Relaxed structures: GaAlN2

In strained GaAlN2, one Al atom in 8 was replaced by Ge, Hg or Pb. All runs used one cell of 32 atoms, in which the atoms and the lattice normal to the strained plane relaxed.

Ge substituting for Al in GaAlN2 (C222), under -0.5% of biaxial strain in the (110) plane ({100} on the underlying cubic axes), 1 in 8, relaxed in PBE (VASP):
{"group": "I222", "cell": {"a": 8.88, "b": 8.916, "c": 9.091}, "sites": [["Al", "2a", 0, 0, 0], ["Al", "2b", 0, 0.5, 0.5], ["Al", "2d", 0, 0.5, 0], ["Al", "8k", 0.0017, 0.2513, 0.7512], ["Ga", "8k", 0.248, 0.2483, 0.0018], ["Ga", "8k", 0.2481, 0.4981, 0.2516], ["Ge", "2c", 0, 0, 0.5], ["N", "8k", 0.1185, 0.3748, 0.1252], ["N", "8k", 0.1187, 0.3748, 0.6249], ["N", "8k", 0.1187, 0.1249, 0.8748], ["N", "8k", 0.1196, 0.1253, 0.3749]]}

Hg substituting for Al in GaAlN2 (C222), under -0.5% of biaxial strain in the (110) plane ({100} on the underlying cubic axes), 1 in 8, spin-polarized, relaxed in PBE (VASP):
{"group": "I222", "cell": {"a": 8.88, "b": 8.916, "c": 9.218}, "sites": [["Al", "2a", 0, 0, 0], ["Al", "2b", 0, 0.5, 0.5], ["Al", "2d", 0, 0.5, 0], ["Al", "8k", 0.0007, 0.2553, 0.7551], ["Ga", "8k", 0.248, 0.4991, 0.2534], ["Ga", "8k", 0.2484, 0.2476, 0.001], ["Hg", "2c", 0, 0, 0.5], ["N", "8k", 0.117, 0.3749, 0.6234], ["N", "8k", 0.1171, 0.1237, 0.8751], ["N", "8k", 0.1203, 0.3782, 0.1222], ["N", "8k", 0.1366, 0.1456, 0.3546]]}

Pb substituting for Al in GaAlN2 (C222), under -0.5% of biaxial strain in the (110) plane ({100} on the underlying cubic axes), 1 in 8, spin-polarized, relaxed in PBE (VASP):
{"group": "I222", "cell": {"a": 8.88, "b": 8.916, "c": 9.263}, "sites": [["Al", "2a", 0, 0, 0], ["Al", "2b", 0, 0.5, 0.5], ["Al", "2d", 0, 0.5, 0], ["Al", "8k", 0.0003, 0.2552, 0.2447], ["Ga", "8k", 0.2452, 0.2453, 0], ["Ga", "8k", 0.2452, 0.4997, 0.2551], ["N", "8k", 0.116, 0.1225, 0.8744], ["N", "8k", 0.116, 0.3739, 0.6224], ["N", "8k", 0.1198, 0.3781, 0.1221], ["N", "8k", 0.1404, 0.1463, 0.3542], ["Pb", "2c", 0, 0, 0.5]]}
